Relaxed structures: Pd2TeSeS2

The Te and Se atoms of Pd2TeSeS2 were arranged in different patterns on the sites that they share. All patterns used one cell of 24 atoms with 8 of these sites, and the atoms and the lattice relaxed.

Pd2TeSeS2 (P21), relaxed in PBEsol (VASP):
{"group": "P2_1", "cell": {"a": 5.628, "b": 7.951, "c": 5.808, "beta": 90.23}, "sites": [["Pd", "2a", 0.1548, 0.0016, 0.9275], ["Pd", "2a", 0.3483, 0.5079, 0.5945], ["S", "2a", 0.227, 0.4313, 0.9604], ["S", "2a", 0.2693, 0.0894, 0.2943], ["Se", "2a", 0.453, 0.5897, 0.2029], ["Te", "2a", 0.0533, 0.88, 0.5316]]}

Pd2TeSeS2 (P1), P1 order with 67% unlike pairs, relaxed in PBEsol (VASP):
24
Lattice="5.7555 -0.878 5.6299 -5.8208 0.0456 5.7016 0.7927 -7.3023 -4.9555" pbc="T T T"
Pd 0.504 -7.282 -2.509
Se 1.373 -4.611 -1.535
S -1.551 -4.521 0.05
Pd 3.25 -7.665 0.284
Pd -2.538 -7.204 0.319
Pd 0.658 -4.165 0.759
S 1.154 -6.908 1.042
S -4.634 -6.446 1.078
Te 3.002 -3.325 1.364
Te -2.786 -2.863 1.4
Se 4.036 -7.295 2.581
Se -1.752 -6.834 2.617
S 0.066 -3.591 2.93
S 1.793 -0.853 3.043
Pd 0.472 -7.698 3.157
Pd 3.666 -4.519 3.559
Pd -2.122 -4.058 3.595
Se 1.34 -5.027 4.131
Te 4.668 -1.511 4.628
Te -1.12 -1.049 4.664
S -1.583 -4.937 5.715
Pd 0.625 -4.581 6.425
S 0.033 -4.007 8.596
S 1.76 -1.269 8.709

Pd2TeSeS2 (P1), P1 order with 56% unlike pairs, relaxed in PBEsol (VASP):
24
Lattice="5.7729 -0.7969 5.6094 -5.8367 0.0962 5.6747 0.7419 -7.5661 -5.0671" pbc="T T T"
Pd 0.469 -7.562 -2.607
Te 1.299 -4.841 -1.619
S -1.584 -4.578 -0.001
Pd 3.258 -7.994 0.157
Pd -2.547 -7.547 0.19
Pd 0.582 -4.121 0.722
S 1.127 -7.334 0.873
S -4.678 -6.888 0.906
Te 2.956 -3.365 1.282
Te -2.849 -2.919 1.314
Se 4.017 -7.491 2.436
Se -1.788 -7.044 2.468
S -0.008 -3.472 2.871
Pd 0.437 -7.912 3.035
S 1.843 -0.872 3.032
Pd 3.656 -4.517 3.483
Pd -2.149 -4.07 3.515
Te 1.267 -5.191 4.023
Se 4.707 -1.31 4.582
Se -1.098 -0.863 4.615
S -1.616 -4.928 5.642
Pd 0.55 -4.472 6.364
S -0.04 -3.822 8.513
S 1.811 -1.222 8.674

Pd2TeSeS2 (P1), P1 order with 44% unlike pairs, relaxed in PBEsol (VASP):
24
Lattice="5.8367 -0.0053 5.6955 -5.8283 0.0022 5.6874 0.0015 -7.6488 -5.69" pbc="T T T"
Pd 0.076 -7.615 -3.003
Te 0.6 -4.734 -2.079
S -2.233 -4.388 -0.532
Pd -2.907 -7.565 -0.216
Pd -0.082 -3.765 0.211
S 0.748 -7.004 0.431
S -5.064 -7.029 0.516
Se 2.206 -3.152 0.768
Se 3.653 -6.96 2.008
Te -2.195 -6.759 2.117
S -0.704 -3.217 2.415
Pd 0.178 -7.555 2.628
Pd 2.902 -3.808 3.012
Pd -2.832 -4.006 3.05
S 2.201 -0.69 3.339
S -3.529 -0.553 3.311
Se 0.662 -4.513 3.66
Te 5.243 -0.92 4.879
Se -0.667 -0.662 4.921
S -2.261 -4.521 5.267
Pd 2.864 -0.162 5.522
Pd -0.139 -3.77 5.858
Te 2.195 -2.938 6.532
S -0.794 -3.188 8.011
